Relaxed structures: SrCaZnP2

In SrCaZnP2, one Sr atom in 6 was replaced by Y, Ba or Lu. All runs used one cell of 30 atoms, in which the atoms and the lattice relaxed.

SrCaZnP2 (started in Cmc21), relaxed in SOGGA11 (VASP):
{"group": "Cc", "cell": {"a": 4.213, "b": 16.545, "c": 7.154, "beta": 90.0}, "sites": [["Ca", "4a", 0.4999, 0.4678, 0.317], ["P", "4a", 0.0002, 0.1627, 0.0785], ["P", "4a", 0.4996, 0.0563, 0.5201], ["Sr", "4a", 0.4993, 0.2955, 0.998], ["Zn", "4a", 0.001, 0.4083, 0.6646]]}

Y substituting for Sr in SrCaZnP2 (Cmc21), 1 in 6, relaxed in r2SCAN (VASP):
30
Lattice="4.1447 0.0679 -6.9472 -6.216 7.989 -0.0773 6.2163 7.9893 -0.0783" pbc="T T T"
Sr 4.138 12.794 -7.048
P 0.02 7.107 -6.86
P 4.153 7.148 -6.846
P 8.263 7.131 -6.843
P 2.065 10.66 -6.544
P 4.154 2.645 -6.447
P 6.219 10.689 -6.369
Zn 0.014 9.515 -5.928
Zn 4.116 9.549 -5.871
Zn 8.311 9.54 -5.865
Ca -2.068 7.594 -4.821
Ca 2.081 7.582 -4.815
Ca 6.207 7.577 -4.815
Y 0 3.175 -3.587
Sr 2.069 11.291 -3.644
Sr 4.146 3.274 -3.508
P 0.013 8.967 -3.384
P 4.171 9.079 -3.371
P 2.034 1.07 -3.306
P 2.003 5.347 -3.07
P -1.996 5.357 -3.066
P -0.009 13.429 -3.076
Zn 2.087 14.476 -2.467
Zn 0.014 6.527 -2.436
Zn 4.109 6.498 -2.381
Ca -2.065 8.45 -1.372
Ca 6.214 8.414 -1.365
Ca 2.067 8.512 -1.337
Sr -2.042 4.724 -0.055
Sr 2.049 4.72 -0.079

Y substituting for Sr in SrCaZnP2 (Cmc21), 1 in 6, relaxed in PBEsol (VASP):
30
Lattice="4.1104 0.0661 -6.8597 -6.1648 7.8863 -0.0754 6.165 7.8865 -0.0763" pbc="T T T"
Sr 4.105 12.623 -6.963
P 0.021 7.009 -6.767
P 4.118 7.05 -6.754
P 8.194 7.033 -6.75
P 2.046 10.534 -6.46
P 4.119 2.623 -6.375
P 6.166 10.56 -6.286
Zn 0.01 9.39 -5.851
Zn 4.082 9.425 -5.795
Zn 8.239 9.415 -5.796
Ca -2.051 7.492 -4.758
Ca 2.062 7.484 -4.752
Ca 6.156 7.482 -4.752
Sr 2.051 11.145 -3.593
Y 0.001 3.144 -3.524
Sr 4.113 3.235 -3.469
P 2.021 1.052 -3.253
P 0.011 8.857 -3.335
P 4.134 8.955 -3.314
P -1.979 5.272 -3.033
P 1.988 5.264 -3.039
P -0.008 13.246 -3.042
Zn 2.076 14.301 -2.452
Zn 4.075 6.427 -2.367
Zn 0.014 6.451 -2.41
Ca -2.047 8.343 -1.348
Ca 6.165 8.301 -1.342
Ca 2.048 8.403 -1.314
Sr -2.03 4.658 -0.057
Sr 2.035 4.657 -0.081

Y substituting for Sr in SrCaZnP2 (Cmc21), 1 in 6, relaxed in SOGGA11 (VASP):
30
Lattice="4.2118 0.0694 -7.1778 -6.3168 8.114 -0.0805 6.3171 8.1142 -0.0813" pbc="T T T"
P 0.024 7.235 -7.118
P 4.221 7.281 -7.101
P 8.391 7.267 -7.102
P 2.099 10.828 -6.712
P 4.224 2.685 -6.63
P 6.314 10.862 -6.506
Zn 0.014 9.649 -6.109
Zn 8.448 9.68 -6.051
Zn 4.177 9.686 -6.035
Ca -2.098 7.634 -4.977
Ca 2.107 7.62 -4.972
Ca 6.311 7.623 -4.975
Sr 2.095 11.501 -3.8
Y 0.001 3.272 -3.718
Sr 4.221 3.357 -3.675
P 0.013 9.077 -3.521
P 4.241 9.193 -3.498
P 2.063 1.065 -3.436
P -2.014 5.422 -3.137
P 2.023 5.407 -3.149
P -0.01 13.649 -3.14
Zn 2.134 14.732 -2.553
Zn 0.02 6.639 -2.489
Zn 4.162 6.627 -2.465
Ca 6.317 8.609 -1.397
Ca -2.095 8.662 -1.403
Ca 2.094 8.739 -1.358
Sr -0.005 12.895 -0.156
Sr -2.081 4.763 -0.104
Sr 2.086 4.762 -0.132

Ba substituting for Sr in SrCaZnP2 (Cmc21), 1 in 6, relaxed in r2SCAN (VASP):
30
Lattice="4.1644 -0.0309 -6.9651 -6.2458 8.1598 0.0364 6.2459 8.1599 0.0355" pbc="T T T"
Sr 2.082 4.829 -6.925
Sr 6.257 4.821 -6.896
P -0.009 7.178 -6.757
P 4.162 7.178 -6.765
P 8.341 7.184 -6.766
P 6.246 10.763 -6.503
P 4.162 2.623 -6.433
P 2.082 10.773 -6.395
Zn -0.005 9.631 -5.779
Zn 4.169 9.624 -5.821
Zn 8.322 9.626 -5.821
Ca -2.083 7.68 -4.723
Ca 2.078 7.684 -4.727
Ca 6.251 7.676 -4.733
Ba 0.001 3.333 -3.462
Sr 4.17 3.298 -3.444
Sr 2.077 11.446 -3.381
P 2.091 0.903 -3.323
P -0.005 9.086 -3.277
P 4.161 9.057 -3.297
P -2.118 5.533 -2.904
P 2.118 5.538 -2.897
P 0.004 13.65 -2.912
Zn -0.006 6.67 -2.306
Zn 4.186 6.663 -2.337
Zn 2.07 14.825 -2.287
Ca 2.092 8.567 -1.261
Ca -2.094 8.607 -1.235
Ca 6.249 8.62 -1.234
Sr -0.01 13.011 0.054

Ba substituting for Sr in SrCaZnP2 (Cmc21), 1 in 6, relaxed in PBEsol (VASP):
30
Lattice="4.1266 -0.0308 -6.8791 -6.19 8.061 0.0357 6.1896 8.0607 0.0355" pbc="T T T"
Sr 2.064 4.765 -6.843
Sr 6.199 4.756 -6.813
P -0.009 7.09 -6.667
P 4.123 7.087 -6.674
P 8.266 7.093 -6.676
P 4.125 2.602 -6.355
P 6.19 10.643 -6.431
P 2.064 10.653 -6.319
Zn 4.135 9.502 -5.755
Zn 8.25 9.507 -5.753
Zn -0.004 9.515 -5.714
Ca -2.065 7.588 -4.662
Ca 2.059 7.59 -4.665
Ca 6.195 7.581 -4.67
Ba 0 3.297 -3.435
Sr 4.131 3.265 -3.402
P 2.07 0.899 -3.277
P 4.126 8.953 -3.252
Sr 2.058 11.311 -3.34
P -0.006 8.978 -3.231
P -2.099 5.452 -2.874
P 2.094 5.458 -2.863
P 0.003 13.474 -2.877
Zn -0.011 6.586 -2.281
Zn 4.148 6.581 -2.3
Zn 2.05 14.645 -2.252
Ca -2.075 8.505 -1.217
Ca 2.073 8.462 -1.244
Ca 6.192 8.521 -1.218
Sr -0.01 12.849 0.055

Ba substituting for Sr in SrCaZnP2 (Cmc21), 1 in 6, relaxed in SOGGA11 (VASP):
30
Lattice="4.2231 -0.0224 -7.1647 -6.3348 8.3142 0.0262 6.3336 8.3133 0.0257" pbc="T T T"
Sr 6.34 4.897 -7.14
P -0.007 7.357 -6.988
P 4.218 7.354 -6.995
P 8.454 7.356 -6.995
P 4.223 2.681 -6.588
P 2.113 10.991 -6.563
P 6.336 10.98 -6.637
Zn 4.229 9.807 -5.975
Zn 8.447 9.81 -5.973
Zn 0.002 9.816 -5.949
Ca -2.114 7.765 -4.866
Ca 2.111 7.764 -4.866
Ca 6.336 7.76 -4.872
Ba -0.002 3.412 -3.595
Sr 4.227 3.391 -3.582
Sr 2.102 11.695 -3.537
P 2.113 0.907 -3.443
P -0.005 9.234 -3.409
P 4.222 9.214 -3.424
P -2.136 5.626 -2.976
P 2.132 5.629 -2.967
P 0.002 13.914 -2.978
Zn -0.008 6.801 -2.372
Zn 4.237 6.787 -2.384
Zn 2.107 15.109 -2.354
Ca -2.122 8.844 -1.281
Ca 2.12 8.813 -1.299
Ca 6.335 8.846 -1.279
Sr -2.113 4.924 0.001
Sr -0.01 13.231 0.014

Lu substituting for Sr in SrCaZnP2 (Cmc21), 1 in 6, relaxed in r2SCAN (VASP):
30
Lattice="4.1383 0.0817 -6.9534 -6.2055 7.9721 -0.0922 6.2065 7.9729 -0.094" pbc="T T T"
Sr 4.133 12.784 -7.066
P 0.025 7.104 -6.877
P 8.244 7.13 -6.862
P 4.15 7.15 -6.87
P 2.06 10.654 -6.572
P 4.148 2.647 -6.438
P 6.209 10.691 -6.364
Zn 0.016 9.502 -5.949
Zn 4.106 9.542 -5.894
Zn 8.297 9.534 -5.884
Ca -2.069 7.592 -4.836
Ca 2.084 7.57 -4.829
Ca 6.197 7.561 -4.833
Sr 2.065 11.284 -3.684
Lu -0.002 3.146 -3.625
Sr 4.141 3.279 -3.514
P 0.018 8.956 -3.396
P 4.181 9.107 -3.394
P 2.01 1.111 -3.31
P -1.972 5.334 -3.095
P 1.98 5.318 -3.104
P -0.008 13.411 -3.094
Zn 0.018 6.52 -2.453
Zn 2.094 14.43 -2.481
Zn 4.097 6.475 -2.386
Ca -2.065 8.437 -1.39
Ca 6.204 8.405 -1.386
Ca 2.069 8.515 -1.349
Sr -2.031 4.705 -0.075
Sr 2.035 4.699 -0.115

Lu substituting for Sr in SrCaZnP2 (Cmc21), 1 in 6, relaxed in PBEsol (VASP):
30
Lattice="4.1062 0.0789 -6.8697 -6.1573 7.8643 -0.0891 6.1574 7.8644 -0.0915" pbc="T T T"
Sr 4.103 12.602 -6.989
P 0.026 7 -6.789
P 4.116 7.044 -6.781
P 8.179 7.024 -6.772
P 2.044 10.52 -6.492
P 4.115 2.621 -6.368
P 6.16 10.552 -6.275
Zn 0.016 9.37 -5.874
Zn 4.074 9.411 -5.819
Zn 8.229 9.397 -5.811
Ca -2.049 7.484 -4.777
Ca 2.066 7.464 -4.77
Ca 6.146 7.462 -4.772
Lu -0.001 3.122 -3.554
Sr 2.047 11.133 -3.637
Sr 4.11 3.235 -3.477
P 2.002 1.081 -3.254
P 0.018 8.841 -3.349
P 4.141 8.971 -3.335
P -1.956 5.247 -3.065
P 1.966 5.23 -3.073
P -0.01 13.219 -3.06
Zn 2.077 14.259 -2.477
Zn 0.019 6.44 -2.43
Zn 4.061 6.403 -2.372
Ca -2.045 8.322 -1.366
Ca 6.155 8.286 -1.361
Ca 2.049 8.402 -1.323
Sr -2.02 4.635 -0.082
Sr 2.022 4.633 -0.116

Lu substituting for Sr in SrCaZnP2 (Cmc21), 1 in 6, relaxed in SOGGA11 (VASP):
30
Lattice="4.2094 0.0757 -7.1802 -6.3125 8.0953 -0.0872 6.3136 8.0961 -0.0885" pbc="T T T"
P 0.029 7.224 -7.126
P 4.22 7.27 -7.113
P 8.382 7.257 -7.11
P 2.097 10.813 -6.727
P 4.223 2.68 -6.621
P 6.31 10.852 -6.494
Zn 0.017 9.627 -6.118
Zn 8.442 9.662 -6.056
Zn 4.172 9.671 -6.049
Ca -2.099 7.622 -4.982
Ca 2.111 7.599 -4.978
Ca 6.306 7.606 -4.984
Sr 2.093 11.485 -3.821
Lu 0.002 3.258 -3.722
Sr 4.221 3.356 -3.677
P 0.017 9.059 -3.525
P 4.252 9.207 -3.507
P 2.045 1.096 -3.433
P -1.99 5.39 -3.157
P 1.999 5.369 -3.171
P -0.009 13.627 -3.146
Zn 2.137 14.693 -2.566
Zn 0.023 6.626 -2.496
Zn 4.156 6.611 -2.469
Ca -2.095 8.644 -1.409
Ca 6.313 8.595 -1.406
Ca 2.097 8.735 -1.358
Sr 2.078 4.742 -0.155
Sr -0.003 12.867 -0.162
Sr -2.076 4.742 -0.117
